Relaxed structures: YRh2B2C

In YRh2B2C, every Rh atom was replaced by Pd, Ir or Pt. Each began in the structure of YRh2B2C, and the atoms and the lattice relaxed within its symmetry.

YRh2B2C (I4/mmm), relaxed in MS2 (VASP):
{"group": "I4/mmm", "cell": {"a": 3.776, "c": 10.253}, "sites": [["B", "4e", 0, 0, 0.3555], ["C", "2b", 0, 0, 0.5], ["Rh", "4d", 0, 0.5, 0.25], ["Y", "2a", 0, 0, 0]]}

YRh2B2C (I4/mmm), relaxed in r2SCAN-L (VASP):
{"group": "I4/mmm", "cell": {"a": 3.782, "c": 10.38}, "sites": [["B", "4e", 0, 0, 0.3562], ["C", "2b", 0, 0, 0.5], ["Rh", "4d", 0, 0.5, 0.25], ["Y", "2a", 0, 0, 0]]}

YPd2B2C (I4/mmm), relaxed in r2SCAN (our DFT code):
{"group": "I4/mmm", "cell": {"a": 3.752, "c": 10.79}, "sites": [["B", "4e", 0, 0, 0.3637], ["C", "2b", 0, 0, 0.5], ["Pd", "4d", 0, 0.5, 0.25], ["Y", "2a", 0, 0, 0]]}

YPd2B2C (I4/mmm), relaxed in MS2 (VASP):
{"group": "I4/mmm", "cell": {"a": 3.741, "c": 10.736}, "sites": [["B", "4e", 0, 0, 0.364], ["C", "2b", 0, 0, 0.5], ["Pd", "4d", 0, 0.5, 0.25], ["Y", "2a", 0, 0, 0]]}

YPd2B2C (I4/mmm), relaxed in r2SCAN-L (VASP):
{"group": "I4/mmm", "cell": {"a": 3.763, "c": 10.833}, "sites": [["B", "4e", 0, 0, 0.3645], ["C", "2b", 0, 0, 0.5], ["Pd", "4d", 0, 0.5, 0.25], ["Y", "2a", 0, 0, 0]]}

YIr2B2C (I4/mmm), relaxed in PBEsol (our DFT code):
{"group": "I4/mmm", "cell": {"a": 3.768, "c": 10.42}, "sites": [["B", "4e", 0, 0, 0.3558], ["C", "2b", 0, 0, 0.5], ["Ir", "4d", 0, 0.5, 0.25], ["Y", "2a", 0, 0, 0]]}

YIr2B2C (I4/mmm), relaxed in MS2 (VASP):
{"group": "I4/mmm", "cell": {"a": 3.774, "c": 10.426}, "sites": [["B", "4e", 0, 0, 0.3572], ["C", "2b", 0, 0, 0.5], ["Ir", "4d", 0, 0.5, 0.25], ["Y", "2a", 0, 0, 0]]}

YIr2B2C (I4/mmm), relaxed in r2SCAN-L (VASP):
{"group": "I4/mmm", "cell": {"a": 3.808, "c": 10.463}, "sites": [["B", "4e", 0, 0, 0.3568], ["C", "2b", 0, 0, 0.5], ["Ir", "4d", 0, 0.5, 0.25], ["Y", "2a", 0, 0, 0]]}

YPt2B2C (I4/mmm), relaxed in MS2 (VASP):
{"group": "I4/mmm", "cell": {"a": 3.762, "c": 10.735}, "sites": [["B", "4e", 0, 0, 0.3638], ["C", "2b", 0, 0, 0.5], ["Pt", "4d", 0, 0.5, 0.25], ["Y", "2a", 0, 0, 0]]}

YPt2B2C (I4/mmm), relaxed in r2SCAN-L (VASP):
{"group": "I4/mmm", "cell": {"a": 3.795, "c": 10.818}, "sites": [["B", "4e", 0, 0, 0.3642], ["C", "2b", 0, 0, 0.5], ["Pt", "4d", 0, 0.5, 0.25], ["Y", "2a", 0, 0, 0]]}
